Relaxed structures from a DFT study of P on Hf's site in HfSiO4 (I41/amd)

They can include metastable forms and reference structures, such as a clean host or a free molecule. Learned potentials proposed many of the starting structures, and made any amorphous part.

A periodic cell (Hf15O64PSi16, net moment 1 μB), relaxed in HSE06:
96
Lattice="6.5812 -6.5812 5.9708 6.5812 6.5812 5.9708 -6.5812 -6.5812 5.9708" pbc="T T T"
O -1.222 -1.692 2.665
O 1.205 -1.693 2.665
Si -0.007 -1.673 3.74
Hf 3.245 1.679 3.708
O 3.3 -0.409 4.123
O 3.363 -2.841 4.163
O 0.011 -2.889 4.806
O 0.011 -0.459 4.817
Hf -0.024 -4.972 5.207
Si 3.351 -1.605 5.196
O -4.516 -4.937 5.627
O -2.093 -4.916 5.627
O 2.048 -4.911 5.621
O 4.467 -4.943 5.627
O 4.502 1.629 5.63
O 2.068 1.652 5.633
O 4.711 -1.445 6.212
O 2.212 -1.642 6.328
P 6.332 -1.187 6.282
Si -3.31 -4.922 6.705
Si 3.263 -4.914 6.705
Hf -0.034 -1.642 6.71
Si 3.28 1.648 6.71
Hf 6.554 4.946 6.737
O 6.463 0.281 7.02
O -0.017 -6.144 7.115
O 6.531 -3.807 7.09
O -0.009 -3.714 7.124
O 6.558 2.745 7.097
O 6.566 -6.222 7.186
O -3.313 -6.141 7.776
O 3.257 -6.131 7.781
O -3.315 -3.716 7.786
O 3.294 -3.7 7.785
O 3.283 0.436 7.79
O 3.281 2.863 7.785
Hf -3.317 -8.218 8.187
Hf 3.286 -8.219 8.203
Si -0.019 -4.931 8.181
Si 6.555 -4.943 8.2
Si 6.54 1.543 8.182
Hf 3.289 -1.631 8.287
O -1.233 -8.192 8.588
O 1.205 -8.196 8.603
O -1.247 -1.615 8.593
O 1.177 -1.615 8.613
O 5.253 -1.62 8.74
O 7.865 -1.624 8.805
O 7.766 1.536 9.224
O 5.336 1.572 9.245
O 5.349 -4.964 9.301
O -1.223 -4.935 9.273
O 1.183 -4.938 9.277
O 7.766 -4.943 9.296
Si -0.017 -8.306 9.623
Hf 3.293 -4.937 9.691
Si 6.546 -1.662 9.677
Si -0.049 -1.574 9.677
Hf 9.873 1.63 9.692
Hf 3.245 1.659 9.703
O 3.228 -9.424 10.113
O 3.27 -7.004 10.088
O 3.198 -2.865 10.139
O 9.914 -2.868 10.135
O 3.201 -0.421 10.141
O 9.91 -0.415 10.133
O -0.064 -9.435 10.735
O -0.051 -7.053 10.787
O 6.53 -2.871 10.789
O -0.036 -2.81 10.755
O -0.035 -0.405 10.794
O 6.53 -0.45 10.798
Hf -0.022 -4.795 11.111
Si 3.224 -8.201 11.194
Hf 6.557 -4.932 11.19
Si 3.238 -1.643 11.203
Si 9.868 -1.64 11.185
Hf -0.024 -11.469 11.264
O 2.022 -4.958 11.612
O 4.461 -4.925 11.604
O 4.47 -8.234 12.239
O 2.006 -8.105 12.264
O 2.032 -1.658 12.285
O 11.07 -1.653 12.286
O 4.458 -1.644 12.266
O 8.648 -1.641 12.257
Hf 6.558 -1.646 12.626
Si 3.25 -4.928 12.683
O 6.568 -6.139 13.09
O 6.558 -3.713 13.106
O 3.284 -6.13 13.765
O 3.246 -3.71 13.759
Hf 3.176 -8.209 14.157
Si 6.559 -4.932 14.181
O 5.341 -4.924 15.245
O 7.777 -4.917 15.244

A periodic cell (Hf15O64PSi16, charge -1), relaxed in HSE06:
96
Lattice="6.5812 -6.5812 5.9708 6.5812 6.5812 5.9708 -6.5812 -6.5812 5.9708" pbc="T T T"
O -1.235 -1.574 2.664
O 1.195 -1.579 2.678
Si -0.029 -1.606 3.741
Hf 3.32 1.641 3.74
O 3.236 -2.853 4.126
O 3.285 -0.436 4.137
O -0.059 -2.831 4.799
O -0.065 -0.39 4.807
Hf 0.003 -4.928 5.229
Si 3.231 -1.648 5.231
O -4.494 -4.936 5.631
O -2.075 -4.934 5.647
O 2.099 -4.937 5.645
O 2.068 1.638 5.646
O 4.486 1.659 5.632
O 4.534 -4.899 5.658
O 1.959 -1.616 6.233
O 4.375 -1.714 6.327
P 6.885 -2.069 6.468
Si -3.286 -4.938 6.719
Si 3.307 -4.93 6.725
Hf -0.028 -1.637 6.724
Si 3.287 1.644 6.715
Hf 6.584 4.953 6.732
O 6.762 -3.69 7.037
O 6.58 -6.08 7.114
O -0.013 -3.723 7.112
O 6.616 0.584 7.087
O 0.003 -6.148 7.162
O 6.57 2.984 7.219
O -3.288 -6.149 7.792
O 3.306 -6.149 7.797
O -3.296 -3.73 7.802
O 3.271 -3.735 7.808
O 3.271 0.449 7.805
O 3.297 2.864 7.78
Hf -3.303 -8.226 8.217
Hf 3.286 -8.225 8.2
Si 0.002 -4.915 8.22
Si 6.615 -4.881 8.202
Hf 3.376 -1.649 8.169
Si 6.586 1.695 8.209
O -1.223 -8.289 8.637
O 1.208 -8.277 8.601
O -1.213 -1.659 8.64
O 1.215 -1.656 8.607
O 5.258 -1.663 8.832
O 7.884 -1.682 8.766
O 5.379 -4.839 9.236
O -1.228 -4.886 9.264
O 1.231 -4.873 9.262
O 7.808 -4.901 9.279
O 5.377 1.657 9.305
O 7.79 1.688 9.313
Si 0.005 -8.152 9.675
Hf 3.265 -4.907 9.704
Si 0.022 -1.682 9.695
Si 6.581 -1.627 9.696
Hf 3.314 1.617 9.693
Hf 9.851 1.662 9.704
O 3.303 -9.456 10.095
O 3.211 -7.025 10.147
O 9.921 -2.856 10.147
O 9.923 -0.412 10.143
O 3.237 -2.871 10.154
O 3.237 -0.41 10.153
O 0.043 -6.884 10.597
O 0.102 -9.362 10.841
O 0.009 -2.852 10.81
O 6.603 -2.836 10.815
O 0.012 -0.441 10.76
O 6.609 -0.415 10.804
Hf 0.016 -11.592 11.146
Si 3.261 -8.267 11.177
Hf 6.58 -4.9 11.195
Si 3.278 -1.642 11.196
Si 9.891 -1.634 11.205
Hf 0.003 -4.973 11.262
O 2.096 -4.913 11.604
O 4.509 -4.948 11.606
O 1.997 -8.456 12.243
O 4.418 -8.215 12.295
O 2.079 -1.628 12.298
O 4.496 -1.64 12.273
O 8.675 -1.635 12.272
O 11.094 -1.617 12.286
Si 3.294 -4.947 12.684
Hf 6.579 -1.637 12.665
O 6.554 -6.139 13.118
O 6.579 -3.72 13.097
O 3.271 -6.162 13.761
O 3.298 -3.735 13.762
Hf 3.266 -8.238 14.242
Si 6.576 -4.922 14.174
O 5.376 -4.896 15.27
O 7.785 -4.913 15.258

A periodic cell (Hf15O64PSi16, charge -2, net moment 1 μB), relaxed in HSE06:
96
Lattice="6.5812 -6.5812 5.9708 6.5812 6.5812 5.9708 -6.5812 -6.5812 5.9708" pbc="T T T"
O -1.248 -1.597 2.681
O 1.195 -1.599 2.678
Si -0.029 -1.62 3.739
Hf 3.315 1.637 3.744
O 3.269 -2.86 4.133
O 3.288 -0.44 4.147
O -0.051 -2.844 4.8
O -0.052 -0.401 4.797
Hf 0 -4.936 5.235
Si 3.253 -1.655 5.24
O -4.496 -4.939 5.635
O 4.496 1.639 5.642
O -2.079 -4.93 5.654
O 2.093 -4.942 5.653
O 4.521 -4.909 5.655
O 2.078 1.639 5.653
O 1.97 -1.638 6.234
O 4.376 -1.693 6.362
Si -3.295 -4.936 6.725
Si 3.306 -4.936 6.728
P 6.858 -1.926 6.725
Hf -0.021 -1.644 6.72
Si 3.296 1.636 6.724
Hf 6.578 4.955 6.73
O 6.578 -6.091 7.137
O -0.01 -3.722 7.118
O 6.728 -3.68 7.054
O 6.626 0.556 7.087
O 0.004 -6.135 7.15
O 6.57 2.962 7.216
O -3.301 -6.151 7.795
O 3.307 -6.153 7.805
O -3.29 -3.734 7.814
O 3.276 -3.741 7.813
O 3.293 0.437 7.807
O 3.294 2.855 7.796
Hf -3.295 -8.229 8.215
Hf 3.263 -8.229 8.213
Si 0.002 -4.92 8.22
Si 6.611 -4.875 8.201
Hf 3.372 -1.653 8.189
Si 6.588 1.68 8.209
O -1.235 -8.221 8.577
O 1.205 -8.226 8.565
O -1.193 -1.661 8.634
O 1.225 -1.66 8.616
O 5.264 -1.671 8.878
O 7.978 -1.659 8.968
O -1.229 -4.888 9.262
O 1.233 -4.876 9.261
O 5.379 -4.852 9.255
O 7.805 -4.891 9.293
O 5.372 1.646 9.302
O 7.792 1.664 9.316
Si -0.014 -8.238 9.669
Hf 3.272 -4.921 9.71
Si 0.03 -1.679 9.709
Hf 3.293 1.615 9.704
Hf 9.87 1.644 9.71
Si 6.589 -1.636 9.75
O 3.243 -9.454 10.127
O 3.203 -7.028 10.165
O 3.228 -2.882 10.159
O 9.984 -2.877 10.171
O 3.239 -0.42 10.158
O 9.977 -0.414 10.169
O 0.009 -9.627 10.453
O 0.022 -6.913 10.541
O 0.01 -2.873 10.804
O 0.011 -0.457 10.785
O 6.572 -0.414 10.842
O 6.577 -2.854 10.855
Hf 0.01 -11.523 11.132
Si 3.226 -8.26 11.219
Hf 0.005 -5.021 11.232
Hf 6.581 -4.911 11.206
Si 3.271 -1.651 11.2
Si 9.902 -1.645 11.214
O 4.504 -4.957 11.615
O 2.092 -4.925 11.607
O 4.443 -8.227 12.283
O 4.486 -1.652 12.27
O 2.074 -1.64 12.301
O 8.673 -1.645 12.262
O 11.089 -1.633 12.314
O 2.032 -8.377 12.366
Si 3.287 -4.956 12.692
Hf 6.572 -1.64 12.695
O 6.566 -6.157 13.077
O 6.577 -3.741 13.128
O 3.259 -6.17 13.765
O 3.293 -3.741 13.766
Si 6.577 -4.97 14.177
Hf 3.292 -8.239 14.258
O 7.81 -5.051 15.22
O 5.346 -5.044 15.222

A periodic cell (Hf15O64PSi16, charge -3), relaxed in HSE06:
96
Lattice="6.5812 -6.5812 5.9708 6.5812 6.5812 5.9708 -6.5812 -6.5812 5.9708" pbc="T T T"
O -1.24 -1.578 2.698
O 1.217 -1.578 2.701
Hf 3.304 1.649 3.743
Si -0.014 -1.594 3.754
O 3.269 -2.863 4.142
O 3.28 -0.429 4.165
O -0.036 -2.814 4.816
O -0.038 -0.367 4.811
Hf 0.001 -4.911 5.248
Si 3.253 -1.655 5.245
O -4.495 -4.945 5.631
O 4.516 -4.931 5.649
O 4.489 1.674 5.637
O -2.077 -4.926 5.669
O 2.09 -4.928 5.665
O 2.078 1.638 5.655
P 6.842 -1.924 6.316
O 4.411 -1.73 6.332
O 1.989 -1.614 6.258
Si -3.298 -4.93 6.729
Si 3.307 -4.933 6.732
Si 3.298 1.635 6.727
Hf -0.015 -1.564 6.753
Hf 6.588 4.957 6.763
O 6.689 -3.716 6.927
O -0.004 -3.687 7.123
O 6.596 0.604 7.098
O 0.009 -6.103 7.164
O 6.578 -6.107 7.167
O 6.572 3.005 7.264
O -3.304 -6.142 7.804
O 3.306 -6.147 7.808
O -3.306 -3.718 7.804
O 3.285 -3.73 7.81
O 3.358 0.421 7.79
O 3.267 2.845 7.809
Hf -3.246 -8.224 8.243
Hf 3.252 -8.227 8.236
Si 0.001 -4.882 8.23
Si 6.603 -4.828 8.171
Hf 3.401 -1.651 8.194
Si 6.582 1.706 8.23
O 1.226 -1.654 8.634
O -1.216 -8.168 8.66
O 1.225 -8.207 8.663
O -1.21 -1.66 8.657
O 5.264 -1.67 8.883
O 7.921 -1.681 8.884
O 5.374 -4.808 9.237
O -1.247 -4.839 9.251
O 1.244 -4.844 9.258
O 7.803 -4.837 9.265
O 5.371 1.667 9.325
O 7.792 1.682 9.329
Hf 3.28 -4.913 9.712
Si 0.022 -1.696 9.717
Hf 3.287 1.599 9.707
Hf 9.876 1.624 9.713
O -0.083 -10.032 9.83
Si 6.589 -1.626 9.755
Si 0.016 -8.368 9.853
O 3.28 -9.459 10.126
O 3.255 -7.015 10.16
O 3.245 -2.88 10.171
O 9.934 -2.873 10.176
O 3.278 -0.425 10.177
O 9.888 -0.428 10.181
O -0.008 -6.85 10.519
O 0.01 -2.884 10.817
O 0.017 -0.5 10.833
O 6.594 -0.398 10.849
O 6.589 -2.827 10.884
Hf 0.007 -11.623 11.129
Si 3.28 -8.253 11.205
Hf -0.002 -5.009 11.241
Si 3.291 -1.654 11.22
Si 9.878 -1.652 11.234
Hf 6.579 -4.882 11.255
O 4.497 -4.954 11.619
O 2.089 -4.904 11.609
O 2.058 -8.362 12.295
O 4.471 -8.206 12.292
O 2.092 -1.646 12.319
O 4.504 -1.644 12.301
O 8.665 -1.647 12.309
O 11.083 -1.636 12.316
Si 3.28 -4.956 12.697
Hf 6.576 -1.611 12.779
O 6.571 -6.073 13.101
O 6.565 -3.705 13.149
O 3.19 -6.182 13.749
O 3.331 -3.749 13.783
Hf 3.238 -8.232 14.248
Si 6.557 -4.862 14.304
O 5.274 -5.337 15.204
O 7.861 -5.27 15.21

A periodic cell (Hf15O64PSi16, charge +1), relaxed in DD-RSH-CAM:
96
Lattice="6.5812 -6.5812 5.9708 6.5812 6.5812 5.9708 -6.5812 -6.5812 5.9708" pbc="T T T"
O -1.203 -1.601 2.708
O 1.214 -1.601 2.709
Hf 3.316 1.647 3.74
Si 0.005 -1.609 3.776
O 3.44 -2.862 4.145
O 3.467 -0.455 4.173
O 0.003 -0.407 4.842
O 0.003 -2.795 4.881
Hf 0.005 -4.933 5.242
Si 3.554 -1.673 5.219
O -4.522 -4.917 5.649
O 4.533 -4.917 5.65
O 2.092 1.613 5.632
O -2.104 -4.926 5.652
O 2.114 -4.925 5.652
O 4.496 1.643 5.652
O 5.002 -1.82 6.169
O 2.431 -1.647 6.356
Si -3.309 -4.93 6.729
Si 3.319 -4.929 6.729
Hf -0.004 -1.646 6.743
Si 3.295 1.624 6.726
Hf 6.586 4.933 6.778
O 6.588 -3.451 6.949
O 0.005 -6.138 7.13
O 6.586 -5.956 7.103
O 6.587 0.546 7.096
O 0.003 -3.729 7.165
O 6.587 2.933 7.188
O -3.314 -6.14 7.805
O 3.324 -6.141 7.804
O -3.306 -3.732 7.815
O 3.315 -3.732 7.816
O 3.339 0.43 7.815
O 3.287 2.843 7.792
Hf -3.295 -8.228 8.203
Hf 3.306 -8.228 8.201
Si 0.005 -4.954 8.228
Si 6.587 -4.727 8.152
Si 6.586 1.667 8.218
Hf 3.337 -1.653 8.327
O -1.207 -8.223 8.535
O 1.219 -8.222 8.534
O -1.19 -1.677 8.596
O 1.194 -1.676 8.594
O 5.265 -1.646 8.82
O 7.902 -1.646 8.819
O 5.386 -4.783 9.226
O 7.786 -4.784 9.227
O -1.193 -4.998 9.309
O 1.203 -4.998 9.308
O 5.388 1.691 9.317
O 7.785 1.691 9.317
Si 0.007 -8.231 9.521
Hf 3.276 -4.933 9.71
Si 0.004 -1.732 9.687
Si 6.584 -1.612 9.686
Hf 3.31 1.635 9.705
Hf 9.862 1.636 9.705
O 3.155 -9.443 10.116
O 3.129 -7.035 10.144
O 3.188 -2.861 10.168
O 9.982 -2.861 10.167
O 3.192 -0.432 10.166
O 9.978 -0.432 10.165
O 0.009 -9.534 10.59
O 0.009 -7.27 10.824
O 0.005 -2.898 10.794
O 6.585 -2.816 10.808
O 0.005 -0.524 10.776
O 6.585 -0.411 10.796
Hf 0.005 -11.703 11.101
Si 3.043 -8.254 11.189
Hf 6.586 -4.882 11.174
Si 3.246 -1.646 11.224
Si 9.926 -1.646 11.224
Hf 0.005 -4.957 11.288
O 4.499 -4.967 11.602
O 2.095 -4.938 11.622
P 0.008 -8.693 11.947
O 1.597 -8.401 12.141
O 4.169 -8.229 12.326
O 2.059 -1.631 12.32
O 4.468 -1.643 12.263
O 8.704 -1.643 12.262
O 11.113 -1.631 12.319
Hf 6.586 -1.631 12.591
Si 3.296 -4.957 12.696
O 6.584 -6.172 13.091
O 6.586 -3.747 13.098
O 3.252 -6.153 13.784
O 3.304 -3.739 13.763
Si 6.586 -4.967 14.151
Hf 3.248 -8.235 14.298
O 5.385 -4.996 15.233
O 7.787 -4.997 15.232

A periodic cell (Hf15O64PSi16, net moment 1 μB), relaxed in DD-RSH-CAM:
96
Lattice="6.5812 -6.5812 5.9708 6.5812 6.5812 5.9708 -6.5812 -6.5812 5.9708" pbc="T T T"
O -1.208 -1.696 2.664
O 1.201 -1.697 2.668
Si -0.003 -1.677 3.74
Hf 3.244 1.684 3.712
O 3.301 -0.412 4.119
O 3.363 -2.832 4.163
O 0.014 -2.886 4.801
O 0.015 -0.474 4.818
Hf -0.022 -4.973 5.213
Si 3.345 -1.601 5.186
O -4.506 -4.936 5.627
O -2.101 -4.918 5.629
O 2.056 -4.91 5.624
O 4.457 -4.942 5.629
O 2.077 1.649 5.637
O 4.495 1.632 5.632
O 4.713 -1.422 6.186
O 2.24 -1.643 6.334
P 6.288 -1.133 6.258
Si -3.311 -4.921 6.704
Si 3.262 -4.914 6.707
Hf -0.042 -1.643 6.714
Si 3.281 1.648 6.711
Hf 6.553 4.953 6.736
O 6.447 0.288 7.014
O -0.017 -6.136 7.119
O 6.531 -3.849 7.096
O -0.009 -3.722 7.125
O 6.557 2.733 7.093
O 6.567 -6.235 7.197
O -3.312 -6.132 7.774
O 3.258 -6.123 7.779
O -3.317 -3.725 7.786
O 3.295 -3.709 7.788
O 3.287 0.443 7.789
O 3.283 2.855 7.782
Hf -3.311 -8.219 8.188
Hf 3.288 -8.222 8.199
Si 6.556 -4.965 8.208
Si -0.018 -4.929 8.18
Si 6.536 1.551 8.184
Hf 3.276 -1.631 8.303
O -1.219 -8.195 8.586
O 1.2 -8.203 8.607
O -1.242 -1.613 8.595
O 1.161 -1.613 8.616
O 5.24 -1.618 8.769
O 7.853 -1.62 8.814
O 7.755 1.533 9.219
O 5.342 1.569 9.244
O 5.36 -4.975 9.308
O 7.759 -4.954 9.301
O -1.215 -4.925 9.269
O 1.176 -4.932 9.274
Si -0.014 -8.317 9.62
Hf 3.297 -4.941 9.691
Si 6.54 -1.662 9.682
Si -0.055 -1.564 9.678
Hf 9.878 1.625 9.693
Hf 3.24 1.661 9.699
O 3.247 -9.416 10.11
O 3.286 -7.013 10.084
O 3.191 -2.858 10.146
O 9.905 -2.861 10.138
O 3.191 -0.429 10.149
O 9.905 -0.422 10.136
O -0.068 -9.437 10.724
O -0.051 -7.056 10.776
O 6.531 -2.866 10.79
O -0.036 -2.794 10.752
O 6.53 -0.459 10.803
O -0.037 -0.406 10.792
Hf -0.023 -4.773 11.098
Si 3.248 -8.201 11.191
Hf 6.56 -4.936 11.195
Si 3.234 -1.643 11.207
Si 9.866 -1.64 11.185
Hf -0.026 -11.462 11.269
O 2.027 -4.954 11.614
O 4.451 -4.926 11.606
O 4.488 -8.236 12.232
O 2.055 -8.104 12.26
O 2.04 -1.659 12.289
O 11.063 -1.654 12.282
O 4.448 -1.643 12.265
O 8.657 -1.641 12.258
Hf 6.563 -1.65 12.626
Si 3.248 -4.927 12.683
O 6.567 -6.133 13.091
O 6.557 -3.723 13.105
O 3.279 -6.119 13.764
O 3.244 -3.719 13.757
Hf 3.163 -8.206 14.149
Si 6.558 -4.932 14.178
O 5.347 -4.928 15.237
O 7.77 -4.917 15.238

A periodic cell (Hf15O64PSi16, charge -1), relaxed in DD-RSH-CAM:
96
Lattice="6.5812 -6.5812 5.9708 6.5812 6.5812 5.9708 -6.5812 -6.5812 5.9708" pbc="T T T"
O -1.233 -1.571 2.666
O 1.184 -1.576 2.68
Si -0.033 -1.601 3.742
Hf 3.323 1.64 3.739
O 3.227 -2.845 4.124
O 3.27 -0.443 4.134
O -0.066 -2.821 4.798
O -0.071 -0.391 4.803
Hf 0.003 -4.925 5.232
Si 3.209 -1.648 5.227
O -4.485 -4.941 5.63
O -2.081 -4.934 5.65
O 2.109 -4.936 5.648
O 2.074 1.638 5.648
O 4.478 1.658 5.632
O 4.531 -4.902 5.66
O 1.942 -1.616 6.221
O 4.338 -1.711 6.324
P 6.914 -2.106 6.444
Si -3.285 -4.939 6.719
Si 3.311 -4.93 6.726
Hf -0.034 -1.636 6.724
Si 3.287 1.643 6.714
Hf 6.585 4.953 6.735
O 6.785 -3.698 7.023
O 6.584 -6.068 7.114
O -0.014 -3.73 7.113
O 6.617 0.616 7.091
O 0.004 -6.138 7.163
O 6.57 2.995 7.23
O -3.287 -6.144 7.79
O 3.308 -6.142 7.796
O -3.298 -3.738 7.801
O 3.277 -3.742 7.808
O 3.274 0.456 7.804
O 3.296 2.857 7.777
Hf -3.307 -8.226 8.216
Hf 3.286 -8.225 8.199
Si 0.003 -4.913 8.22
Si 6.623 -4.878 8.2
Hf 3.385 -1.65 8.169
Si 6.586 1.712 8.213
O -1.217 -8.285 8.642
O 1.201 -8.272 8.6
O -1.206 -1.659 8.644
O 1.208 -1.657 8.608
O 5.261 -1.666 8.848
O 7.888 -1.688 8.787
O 5.392 -4.832 9.229
O -1.222 -4.887 9.261
O 1.228 -4.871 9.257
O 7.807 -4.894 9.275
O 5.384 1.667 9.307
O 7.783 1.697 9.317
Si 0.006 -8.142 9.671
Hf 3.264 -4.904 9.704
Si 0.024 -1.687 9.694
Si 6.583 -1.627 9.701
Hf 3.317 1.613 9.692
Hf 9.849 1.664 9.704
O 3.3 -9.456 10.093
O 3.208 -7.038 10.15
O 9.922 -0.418 10.147
O 3.239 -2.868 10.159
O 9.926 -2.85 10.152
O 3.241 -0.417 10.157
O 0.047 -6.878 10.581
O 0.116 -9.351 10.84
O 0.009 -2.847 10.809
O 6.603 -2.828 10.821
O 0.013 -0.451 10.758
O 6.609 -0.42 10.806
Hf 0.018 -11.609 11.14
Si 3.261 -8.276 11.173
Hf 6.58 -4.899 11.196
Si 3.279 -1.643 11.196
Si 9.892 -1.633 11.207
Hf 0.004 -4.975 11.265
O 2.104 -4.916 11.604
O 4.503 -4.948 11.608
O 1.994 -8.483 12.23
O 4.4 -8.219 12.296
O 2.086 -1.628 12.296
O 4.488 -1.641 12.274
O 8.683 -1.635 12.272
O 11.089 -1.616 12.285
Si 3.294 -4.95 12.684
Hf 6.579 -1.635 12.665
O 6.552 -6.131 13.119
O 6.579 -3.726 13.102
O 3.269 -6.158 13.761
O 3.299 -3.745 13.761
Si 6.576 -4.923 14.174
Hf 3.266 -8.24 14.253
O 5.384 -4.899 15.27
O 7.777 -4.92 15.256

A periodic cell (Hf15O64PSi16, charge -2, net moment 1 μB), relaxed in DD-RSH-CAM:
96
Lattice="6.5812 -6.5812 5.9708 6.5812 6.5812 5.9708 -6.5812 -6.5812 5.9708" pbc="T T T"
O -1.247 -1.591 2.684
O 1.183 -1.592 2.679
Si -0.034 -1.614 3.739
Hf 3.32 1.636 3.746
O 3.254 -2.853 4.129
O 3.273 -0.446 4.143
O -0.058 -2.832 4.798
O -0.06 -0.402 4.795
Hf 0.001 -4.932 5.239
Si 3.226 -1.655 5.233
O -4.487 -4.939 5.635
O 4.488 1.638 5.643
O -2.085 -4.931 5.657
O 2.102 -4.941 5.657
O 4.518 -4.908 5.657
O 2.084 1.639 5.657
O 1.95 -1.637 6.218
O 4.333 -1.69 6.354
Si -3.293 -4.937 6.724
Si 3.31 -4.936 6.729
P 6.905 -1.973 6.724
Hf -0.025 -1.645 6.723
Si 3.296 1.636 6.725
Hf 6.578 4.961 6.727
O 6.582 -6.077 7.135
O -0.011 -3.729 7.122
O 6.762 -3.684 7.059
O 6.623 0.6 7.094
O 0.003 -6.126 7.151
O 6.57 2.983 7.231
O -3.299 -6.145 7.792
O 3.307 -6.146 7.803
O -3.29 -3.743 7.814
O 3.282 -3.748 7.813
O 3.295 0.445 7.807
O 3.295 2.848 7.793
Hf -3.299 -8.229 8.213
Hf 3.261 -8.229 8.208
Si 0.003 -4.921 8.22
Si 6.621 -4.88 8.205
Hf 3.383 -1.654 8.185
Si 6.587 1.706 8.216
O -1.229 -8.222 8.575
O 1.195 -8.227 8.561
O -1.188 -1.662 8.641
O 1.219 -1.661 8.617
O 5.274 -1.673 8.884
O 7.978 -1.662 8.982
O -1.222 -4.895 9.259
O 1.228 -4.882 9.258
O 7.804 -4.892 9.294
O 5.392 -4.849 9.25
O 5.378 1.661 9.307
O 7.785 1.679 9.32
Si -0.015 -8.24 9.664
Hf 3.27 -4.919 9.709
Si 0.033 -1.682 9.709
Hf 3.294 1.611 9.703
Hf 9.868 1.646 9.711
Si 6.591 -1.634 9.755
O 3.244 -9.453 10.126
O 3.201 -7.041 10.17
O 3.233 -2.877 10.162
O 9.983 -2.869 10.174
O 3.246 -0.427 10.16
O 9.974 -0.42 10.171
O 0.013 -9.627 10.438
O 0.024 -6.924 10.535
O 0.012 -2.867 10.803
O 0.012 -0.462 10.778
O 6.572 -0.42 10.844
O 6.577 -2.843 10.859
Hf 0.011 -11.527 11.119
Si 3.231 -8.27 11.215
Hf 0.004 -5.034 11.233
Hf 6.581 -4.91 11.211
Si 3.272 -1.652 11.2
Si 9.903 -1.644 11.216
O 4.497 -4.957 11.616
O 2.099 -4.931 11.606
O 4.429 -8.231 12.284
O 4.477 -1.652 12.27
O 2.081 -1.638 12.298
O 8.682 -1.644 12.262
O 11.085 -1.631 12.311
O 2.037 -8.41 12.361
Si 3.287 -4.959 12.691
Hf 6.571 -1.639 12.696
O 6.562 -6.152 13.08
O 6.576 -3.751 13.128
O 3.258 -6.166 13.764
O 3.291 -3.751 13.762
Si 6.576 -4.971 14.175
Hf 3.297 -8.241 14.272
O 7.801 -5.051 15.217
O 5.352 -5.041 15.219

A periodic cell (Hf15O64PSi16, charge -3), relaxed in DD-RSH-CAM:
96
Lattice="6.5812 -6.5812 5.9708 6.5812 6.5812 5.9708 -6.5812 -6.5812 5.9708" pbc="T T T"
O -1.237 -1.573 2.702
O 1.204 -1.572 2.702
Hf 3.305 1.65 3.744
Si -0.019 -1.591 3.755
O 3.257 -2.854 4.136
O 3.269 -0.435 4.159
O -0.042 -2.804 4.814
O -0.044 -0.373 4.81
Hf 0.002 -4.91 5.25
Si 3.228 -1.653 5.237
O -4.483 -4.946 5.631
O 4.481 1.666 5.638
O -2.084 -4.926 5.671
O 2.1 -4.928 5.668
O 4.509 -4.927 5.653
O 2.086 1.64 5.66
O 1.971 -1.614 6.243
P 6.904 -1.957 6.328
O 4.361 -1.723 6.332
Si -3.296 -4.931 6.729
Si 3.308 -4.932 6.733
Si 3.298 1.635 6.728
Hf -0.015 -1.569 6.758
Hf 6.587 4.964 6.76
O 6.719 -3.732 6.94
O -0.006 -3.699 7.127
O 6.594 0.646 7.1
O 0.009 -6.098 7.16
O 6.579 -6.103 7.166
O 6.572 3.021 7.277
O -3.3 -6.133 7.801
O 3.305 -6.139 7.807
O -3.301 -3.727 7.804
O 3.286 -3.74 7.811
O 3.349 0.431 7.792
O 3.273 2.839 7.805
Hf -3.252 -8.222 8.238
Hf 3.253 -8.226 8.23
Si 0.002 -4.89 8.226
Si 6.611 -4.842 8.174
Hf 3.41 -1.652 8.189
Si 6.581 1.729 8.235
O -1.209 -8.164 8.65
O 1.217 -1.655 8.636
O 1.216 -8.208 8.651
O -1.2 -1.661 8.661
O 5.268 -1.67 8.898
O 7.93 -1.678 8.91
O -1.236 -4.854 9.249
O 5.387 -4.817 9.234
O 1.234 -4.856 9.255
O 7.799 -4.849 9.268
O 5.378 1.678 9.328
O 7.782 1.691 9.331
Hf 3.279 -4.91 9.71
Si 0.024 -1.694 9.72
Hf 3.287 1.593 9.706
Hf 9.873 1.623 9.713
O -0.098 -10.009 9.835
Si 0.016 -8.365 9.826
Si 6.591 -1.627 9.757
O 3.279 -9.453 10.126
O 3.252 -7.027 10.163
O 3.244 -2.875 10.176
O 9.943 -2.867 10.181
O 3.274 -0.433 10.179
O 9.902 -0.434 10.184
O -0.006 -6.873 10.52
O 0.01 -2.879 10.812
O 0.016 -0.499 10.825
O 6.59 -0.407 10.847
O 6.587 -2.822 10.882
Hf 0.009 -11.614 11.129
Si 3.289 -8.258 11.202
Hf -0.003 -5.029 11.234
Si 3.289 -1.654 11.22
Si 9.883 -1.651 11.234
Hf 6.58 -4.885 11.261
O 4.489 -4.953 11.621
O 2.096 -4.915 11.608
O 2.081 -8.377 12.302
O 4.463 -8.209 12.292
O 2.097 -1.643 12.315
O 4.493 -1.645 12.297
O 8.675 -1.646 12.302
O 11.077 -1.635 12.315
Si 3.279 -4.959 12.696
Hf 6.576 -1.614 12.767
O 6.568 -6.068 13.104
O 6.563 -3.714 13.15
O 3.198 -6.176 13.749
O 3.322 -3.758 13.778
Hf 3.246 -8.232 14.263
Si 6.553 -4.865 14.296
O 5.281 -5.313 15.205
O 7.846 -5.243 15.213
